Relaxed structures: Sc5Co2Te

One point defect at a time was put into Sc5Co2Te: Sc-on-Co antisite; Te-on-Co antisite. The perfect cell has 32 atoms. Its lattice was held, and the atoms relaxed.

Sc5Co2Te (Fmmm), relaxed in r2SCAN (our DFT code):
{"group": "Fmmm", "cell": {"a": 9.669, "b": 9.669, "c": 13.605}, "sites": [["Co", "8g", 0.138, 0, 0.5], ["Co", "8h", 0, 0.1378, 0], ["Sc", "8e", 0.25, 0.25, 0], ["Sc", "16m", 0, 0.1587, 0.3696], ["Sc", "16n", 0.1586, 0, 0.1305], ["Te", "8f", 0.25, 0.25, 0.25]]}

Sc5Co2Te (Fmmm), relaxed in PBEsol (our DFT code):
{"group": "Fmmm", "cell": {"a": 9.586, "b": 9.586, "c": 13.399}, "sites": [["Co", "8g", 0.1357, 0, 0.5], ["Co", "8h", 0, 0.1358, 0], ["Sc", "8e", 0.25, 0.25, 0], ["Sc", "16m", 0, 0.1597, 0.3688], ["Sc", "16n", 0.1597, 0, 0.131], ["Te", "8f", 0.25, 0.25, 0.25]]}

Sc5Co2Te (Fmmm), relaxed in vdW-DF2 (VASP):
{"group": "Fmmm", "cell": {"a": 9.899, "b": 9.899, "c": 13.913}, "sites": [["Co", "8g", 0.1421, 0, 0.5], ["Co", "8h", 0, 0.1421, 0], ["Sc", "8e", 0.25, 0.25, 0], ["Sc", "16m", 0, 0.1565, 0.3728], ["Sc", "16n", 0.1566, 0, 0.1273], ["Te", "8f", 0.25, 0.25, 0.25]]}

A neutral Sc-on-Co antisite in Sc5Co2Te (Fmmm), 32-atom cell, relaxed in r2SCAN (our DFT code):
{"group": "Cmm2", "cell": {"a": 9.669, "b": 13.605, "c": 9.669}, "sites": [["Co", "2a", 0, 0, 0.0828], ["Co", "2a", 0, 0, 0.3741], ["Co", "2b", 0, 0.5, 0.5717], ["Co", "4d", 0.132, 0.5, 0.2667], ["Co", "4d", 0.1341, 0, 0.772], ["Sc", "2b", 0, 0.5, 0.8219], ["Sc", "4d", 0.2402, 0, 0.0086], ["Sc", "4d", 0.2439, 0.5, 0.5087], ["Sc", "4e", 0, 0.1211, 0.5924], ["Sc", "4e", 0, 0.1463, 0.9064], ["Sc", "4e", 0, 0.3577, 0.4091], ["Sc", "4e", 0, 0.3745, 0.1018], ["Sc", "8f", 0.1583, 0.1271, 0.2528], ["Sc", "8f", 0.1845, 0.354, 0.7485], ["Te", "4c", 0.25, 0.25, 0.0134], ["Te", "4c", 0.25, 0.25, 0.4933]]}

A neutral Sc-on-Co antisite in Sc5Co2Te (Fmmm), 32-atom cell, relaxed in PBEsol (our DFT code):
{"group": "Cmm2", "cell": {"a": 9.586, "b": 13.399, "c": 9.586}, "sites": [["Co", "2a", 0, 0, 0.1017], ["Co", "2a", 0, 0, 0.3806], ["Co", "2b", 0, 0.5, 0.6149], ["Co", "4d", 0.1341, 0.5, 0.2478], ["Co", "4d", 0.1398, 0, 0.7568], ["Sc", "2b", 0, 0.5, 0.865], ["Sc", "4d", 0.2388, 0, 0.0066], ["Sc", "4d", 0.2469, 0.5, 0.5059], ["Sc", "4e", 0, 0.1277, 0.5876], ["Sc", "4e", 0, 0.1386, 0.903], ["Sc", "4e", 0, 0.3602, 0.1063], ["Sc", "4e", 0, 0.3692, 0.4136], ["Sc", "8f", 0.1585, 0.1296, 0.2522], ["Sc", "8f", 0.1745, 0.354, 0.7448], ["Te", "4c", 0.25, 0.25, 0.0065], ["Te", "4c", 0.25, 0.25, 0.4908]]}

A neutral Sc-on-Co antisite in Sc5Co2Te (Fmmm), 32-atom cell, relaxed in vdW-DF2 (VASP):
{"group": "Cmm2", "cell": {"a": 9.899, "b": 13.913, "c": 9.899}, "sites": [["Co", "2a", 0, 0, 0.1008], ["Co", "2a", 0, 0, 0.3936], ["Co", "2b", 0, 0.5, 0.5993], ["Co", "4d", 0.1375, 0.5, 0.2481], ["Co", "4d", 0.1466, 0, 0.7567], ["Sc", "2b", 0, 0.5, 0.8484], ["Sc", "4d", 0.2429, 0, 0.0033], ["Sc", "4d", 0.2445, 0.5, 0.5108], ["Sc", "4e", 0, 0.1254, 0.5947], ["Sc", "4e", 0, 0.1333, 0.9031], ["Sc", "4e", 0, 0.3686, 0.0998], ["Sc", "4e", 0, 0.3716, 0.4061], ["Sc", "8f", 0.1556, 0.123, 0.254], ["Sc", "8f", 0.1757, 0.3511, 0.7483], ["Te", "4c", 0.25, 0.25, 0.0138], ["Te", "4c", 0.25, 0.25, 0.488]]}

A neutral Te-on-Co antisite in Sc5Co2Te (Fmmm), 32-atom cell, relaxed in r2SCAN (our DFT code):
{"group": "Cmm2", "cell": {"a": 9.669, "b": 13.605, "c": 9.669}, "sites": [["Co", "2a", 0, 0, 0.1302], ["Co", "2a", 0, 0, 0.4047], ["Co", "2b", 0, 0.5, 0.616], ["Co", "4d", 0.1269, 0, 0.7297], ["Co", "4d", 0.1419, 0.5, 0.2478], ["Sc", "4d", 0.2304, 0, 0.0144], ["Sc", "4d", 0.2438, 0, 0.4932], ["Sc", "4e", 0, 0.1281, 0.9002], ["Sc", "4e", 0, 0.1437, 0.5842], ["Sc", "4e", 0, 0.3618, 0.1151], ["Sc", "4e", 0, 0.3734, 0.4167], ["Sc", "8f", 0.1557, 0.1362, 0.2532], ["Sc", "8f", 0.1796, 0.3677, 0.74], ["Te", "2b", 0, 0.5, 0.887], ["Te", "4c", 0.25, 0.25, 0.4958], ["Te", "4c", 0.25, 0.25, 0.9976]]}

A neutral Te-on-Co antisite in Sc5Co2Te (Fmmm), 32-atom cell, relaxed in PBEsol (our DFT code):
{"group": "Cmm2", "cell": {"a": 9.586, "b": 13.399, "c": 9.586}, "sites": [["Co", "2a", 0, 0, 0.1275], ["Co", "2a", 0, 0, 0.3972], ["Co", "2b", 0, 0.5, 0.6175], ["Co", "4d", 0.1267, 0, 0.7343], ["Co", "4d", 0.1399, 0.5, 0.2482], ["Sc", "4d", 0.2321, 0, 0.0124], ["Sc", "4d", 0.2443, 0, 0.4947], ["Sc", "4e", 0, 0.1303, 0.9022], ["Sc", "4e", 0, 0.1419, 0.5834], ["Sc", "4e", 0, 0.3594, 0.1125], ["Sc", "4e", 0, 0.3728, 0.417], ["Sc", "8f", 0.1571, 0.1362, 0.2525], ["Sc", "8f", 0.1778, 0.3665, 0.7408], ["Te", "2b", 0, 0.5, 0.8881], ["Te", "4c", 0.25, 0.25, 0.4959], ["Te", "4c", 0.25, 0.25, 0.9975]]}

A neutral Te-on-Co antisite in Sc5Co2Te (Fmmm), 32-atom cell, relaxed in vdW-DF2 (VASP):
{"group": "Cmm2", "cell": {"a": 9.899, "b": 13.913, "c": 9.899}, "sites": [["Co", "2a", 0, 0, 0.1147], ["Co", "2a", 0, 0, 0.3919], ["Co", "2b", 0, 0.5, 0.6127], ["Co", "4d", 0.1321, 0, 0.7372], ["Co", "4d", 0.1462, 0.5, 0.251], ["Sc", "4d", 0.2291, 0, 0.0121], ["Sc", "4d", 0.2431, 0, 0.4938], ["Sc", "4e", 0, 0.1286, 0.8974], ["Sc", "4e", 0, 0.1353, 0.5842], ["Sc", "4e", 0, 0.3658, 0.1251], ["Sc", "4e", 0, 0.3757, 0.4226], ["Sc", "8f", 0.1543, 0.1339, 0.252], ["Sc", "8f", 0.1794, 0.3693, 0.7376], ["Te", "2b", 0, 0.5, 0.8919], ["Te", "4c", 0.25, 0.25, 0.4949], ["Te", "4c", 0.25, 0.25, 0.9969]]}
